Relaxed structures: Ti2AlN

Biaxial strain was applied to Ti2AlN in the (10-10) plane. Positive strain is tensile. Indices refer to the conventional cell of the ordered crystal (P63/mmc). The atoms and the rest of the lattice relaxed, so that the only stress is the imposed one.

Ti2AlN (P63/mmc), -1% biaxial strain in the (10-10) plane, relaxed in PBEsol:
{"group": "Cmcm", "cell": {"a": 2.935, "b": 5.162, "c": 13.392}, "sites": [["Al", "4c", 0, 0.3367, 0.25], ["N", "4a", 0, 0, 0], ["Ti", "8f", 0, 0.3328, 0.5855]]}

Ti2AlN (P63/mmc), -0.5% biaxial strain in the (10-10) plane, relaxed in PBEsol:
{"group": "Cmcm", "cell": {"a": 2.95, "b": 5.149, "c": 13.459}, "sites": [["Al", "4c", 0, 0.335, 0.25], ["N", "4a", 0, 0, 0], ["Ti", "8f", 0, 0.3331, 0.5852]]}

Ti2AlN (P63/mmc), +0.5% biaxial strain in the (10-10) plane, relaxed in PBEsol:
{"group": "Cmcm", "cell": {"a": 2.98, "b": 5.122, "c": 13.595}, "sites": [["Al", "4c", 0, 0.3317, 0.25], ["N", "4a", 0, 0, 0], ["Ti", "8f", 0, 0.3336, 0.5848]]}

Ti2AlN (P63/mmc), +1% biaxial strain in the (10-10) plane, relaxed in PBEsol:
{"group": "Cmcm", "cell": {"a": 2.995, "b": 5.11, "c": 13.662}, "sites": [["Al", "4c", 0, 0.3302, 0.25], ["N", "4a", 0, 0, 0], ["Ti", "8f", 0, 0.3338, 0.5845]]}

Ti2AlN (P63/mmc), +1% biaxial strain in the (10-10) plane, other dimensions held, relaxed in PBEsol:
{"group": "Cmcm", "cell": {"a": 2.995, "b": 5.135, "c": 13.662}, "sites": [["Al", "4c", 0, 0.3313, 0.25], ["N", "4a", 0, 0, 0], ["Ti", "8f", 0, 0.3336, 0.5844]]}
